Relaxed structures: ZrSiN2O

Films of ZrSiN2O with (010) faces were cut to different thicknesses. Each has the bulk's composition, and bare surfaces. Indices refer to the conventional cell of the ordered crystal (Cc). The in-plane lattice was held at the bulk's, and all atoms relaxed.

The (010) surface of ZrSiN2O (Cc), 5.7 Å film, relaxed in PBE (VASP):
20
Lattice="5.3798 0 0 -0.2405 10.1627 0 0 0 18.2131" pbc="T T F"
N 0.539 8.012 6.746
N 0.323 2.496 6.794
Si 4.483 8.452 7.379
O 3.904 9.961 7.388
Zr 4.121 1.774 7.573
O 1.03 4.934 7.996
Zr 1.501 6.859 8.035
Si 0.942 3.318 8.138
N 3.51 7.387 8.253
N 2.456 2.701 8.819
N 5.146 2.701 9.394
N 0.82 7.387 9.96
Si 3.631 3.318 10.075
O 3.72 4.934 10.217
Zr 4.191 6.859 10.178
Zr 1.431 1.774 10.64
Si 1.793 8.453 10.834
O 1.214 9.961 10.825
N 3.013 2.496 11.419
N 3.229 8.012 11.467

The (010) surface of ZrSiN2O (Cc), 8.6 Å film, relaxed in PBE (VASP):
30
Lattice="5.3798 0 0 -0.2405 10.1627 0 0 0 21.0764" pbc="T T F"
N 0.291 7.909 6.733
N 0.507 2.387 6.927
Zr 4.273 1.7 7.703
Zr 1.496 6.841 7.809
Si 4.729 8.423 8.008
O 1.131 4.89 8.077
Si 1.099 3.281 8.229
O 4.345 10.01 8.174
N 3.338 7.51 8.463
N 2.598 2.706 8.97
N 5.258 2.71 9.484
N 0.388 7.762 9.461
Si 3.765 3.34 10.12
O 3.832 4.951 10.253
Zr 3.946 6.88 10.295
Zr 1.376 1.798 10.782
O 1.021 10.033 10.823
Si 0.955 8.421 10.957
N 3.198 2.681 11.616
N 2.448 7.792 11.592
N 5.167 7.787 12.106
N 0.769 2.429 12.614
Si 3.668 8.362 12.848
O 1.776 4.929 12.902
O 3.701 9.972 13
Si 2.16 3.342 13.069
Zr 4.306 1.759 13.267
Zr 1.463 6.781 13.373
N 3.077 7.469 14.15
N 3.102 2.828 14.343

The (010) surface of ZrSiN2O (Cc), 11.5 Å film, relaxed in PBE (VASP):
40
Lattice="5.3798 0 0 -0.2405 10.1627 0 0 0 23.9397" pbc="T T F"
N 0.556 2.36 6.841
N 0.323 7.948 6.838
Zr 4.342 1.682 7.658
O 1.165 4.903 7.939
Zr 1.536 6.852 7.868
Si 1.162 3.287 8.118
Si 4.771 8.441 8.126
O 4.411 10.025 8.308
N 3.378 7.518 8.572
N 2.671 2.746 8.828
N -0.032 2.768 9.389
N 0.437 7.714 9.577
Si 3.82 3.299 10.029
O 3.814 4.91 10.346
Zr 3.972 6.844 10.376
Zr 1.421 1.825 10.767
O 1.071 10.03 10.915
Si 1.006 8.424 11.051
N 3.309 2.432 11.412
N 2.483 7.782 11.744
N 5.173 7.782 12.196
N 0.619 2.432 12.528
Si 3.696 8.424 12.889
O 3.761 10.03 13.025
Zr 4.111 1.825 13.173
O 1.124 4.91 13.593
Zr 1.282 6.844 13.563
Si 1.13 3.299 13.91
N 3.127 7.714 14.362
N 2.657 2.768 14.551
N -0.019 2.746 15.111
N 0.688 7.518 15.367
O 1.721 10.025 15.631
Si 3.852 3.287 15.821
Si 2.081 8.441 15.813
O 3.855 4.903 16
Zr 4.226 6.852 16.071
Zr 1.652 1.682 16.281
N 3.246 2.36 17.098
N 3.013 7.948 17.102
